Relaxed structures: GeAsSe

The amount of Ga in a sheet of GeAsSe was varied, by putting it in place of one Ge atom (site 1 of 2) in cells of 24 and 12 atoms. In each cell the atoms and the in-plane lattice relaxed.

Ga substituting for Ge (site 1 of 2) in a sheet of GeAsSe, 12.5% Ga, relaxed in PBEsol (GPAW):
24
Lattice="0.0244 -10.194 0 10.0609 -0.024 0 0 0 16.347" pbc="T T F"
Se 0.484 -8.421 6.43
Se 2.055 -1.779 6.43
Se 5.405 -8.561 6.467
Se 7.196 -1.663 6.467
As 2.893 -5.973 6.841
As 7.94 -5.972 6.79
As 4.661 -4.252 6.79
As 9.707 -4.251 6.841
Ga 1.258 -0.003 7.799
Ge 6.288 -0.015 7.904
Ge 9.09 -7.662 8.147
Ge 3.51 -2.562 8.147
Ge 4.011 -7.688 8.202
Ge 8.589 -2.536 8.202
Ge 6.3 -5.112 8.424
Ge 1.27 -5.1 8.492
As 2.908 -9.402 9.55
As 7.94 -9.332 9.542
As 4.66 -0.892 9.542
As 9.692 -0.822 9.55
Se 0.39 -6.755 9.914
Se 5.423 -6.752 9.89
Se 7.178 -3.472 9.89
Se 2.149 -3.445 9.914

Ga substituting for Ge (site 1 of 2) in a sheet of GeAsSe, 25% Ga, spin-polarized, relaxed in PBEsol (GPAW):
12
Lattice="-0.0154 -10.292 0 5.0494 0.0075 0 0 0 16.347" pbc="T T F"
Se 0.448 -8.473 6.437
Se 2.061 -1.815 6.437
As 2.907 -6.008 6.883
As 4.652 -4.273 6.883
Ga 1.262 0.002 7.76
Ge 4.074 -7.72 8.197
Ge 3.485 -2.56 8.197
Ge 1.255 -5.144 8.509
As 2.896 -9.456 9.456
As 4.663 -0.824 9.456
Se 0.405 -6.824 9.935
Se 2.104 -3.464 9.935
